ZrSn2GeSi2N8 (Pm)

ZrSn2GeSi2N8 was modelled from Sn3GeSi2N8 (Pm; itself made from Si3N4 by substitution) by replacing 33.3% of the Sn by Zr in an ordered pattern.

Method
PBE: plane-wave DFT (VASP), gave the structure
HSE06@PBE: hybrid DFT (GPAW), at the PBE geometry
MACE-MPA-0+D3(BJ): machine-learned potential, relaxed for itself

Computing times, on virtual CPUs of a shared server
Method | k-points | One run
PBE (VASP) | 4×8×4 | not given
mBJ (VASP) | 4×8×4 | not given
HSE06@PBE (GPAW) | 2×5×2 | 4.5 min on 4 CPUs
MACE-MPA-0+D3(BJ) | n/a | under 1 s on 1 CPU
One run is the wall time to compute the 14-atom cell from scratch, at fixed geometry with those k-points, plus any analysis of its bands, orbitals and charges, which differs between methods.

A machine-learned potential finds that this structure, once disturbed, distorts and gains at least 7 meV per atom.

Structure
The crystal is monoclinic (Pm). Its primitive cell in POSCAR format:
ZrSn2GeSi2N8
1.0
8.1354 0 0.1053
0 3.1994 0
-3.7999 0 7.4436
N Si Ge Zr Sn
8 2 1 1 2
Direct
0.3574 0 0.6924
0.6315 0.5 0.317
0.0028 0 0.6948
0.3145 0.5 0.9855
0.6506 0.5 0.6945
0.3205 0 0.2711
0.0047 0.5 0.3708
0.7127 0 0.9906
0.3952 0.5 0.2196
0.5934 0 0.7595
0.2515 0 0.8485
0.8388 0.5 0.5834
0.1789 0 0.4259
0.7474 0.5 0.1463

Properties
Property | Method and value
Band gap (eV) | PBE gives 1.30, HSE06@PBE gives 2.49
Formation energy (eV/atom) | PBE gives −0.408, MACE-MPA-0+D3(BJ) gives −0.565
Volume per atom (Å³) | PBE gives 13.93, MACE-MPA-0+D3(BJ) gives 13.61
Harmonic-mean electron mass (m_e) | PBE gives 0.302

In PBE the gap is nearly direct; the valence edge is mainly N p; the conduction edge is mainly N s and Sn s. Local-orbital LDA in the program CP2K disagrees on the formation energy, giving −0.780 eV/atom.

Stability
At 0 K, MACE-MPA-0+D3(BJ) finds it unstable against strain.